Relaxed structures: Mn3Ga

In Mn3Ga, a fraction x of the Ga atoms was replaced by Al. Every composition used one cell of 16 atoms with 4 of these sites, and the atoms and the lattice relaxed.

Mn3Ga (Pm-3m), spin-polarized, relaxed in PBEsol (VASP):
{"group": "Pm-3m", "cell": {"a": 3.582}, "sites": [["Ga", "1a", 0, 0, 0], ["Mn", "3c", 0, 0.5, 0.5]]}

Mn6AlGa (P4/mmm), spin-polarized, relaxed in PBEsol (VASP):
{"group": "P4/mmm", "cell": {"a": 5.654, "c": 2.82}, "sites": [["Al", "1c", 0.5, 0.5, 0], ["Ga", "1a", 0, 0, 0], ["Mn", "2f", 0, 0.5, 0], ["Mn", "4k", 0.2498, 0.2498, 0.5]]}

Mn3Al (Pm-3m), spin-polarized, relaxed in PBEsol (VASP):
{"group": "Pm-3m", "cell": {"a": 3.593}, "sites": [["Al", "1a", 0, 0, 0], ["Mn", "3c", 0, 0.5, 0.5]]}
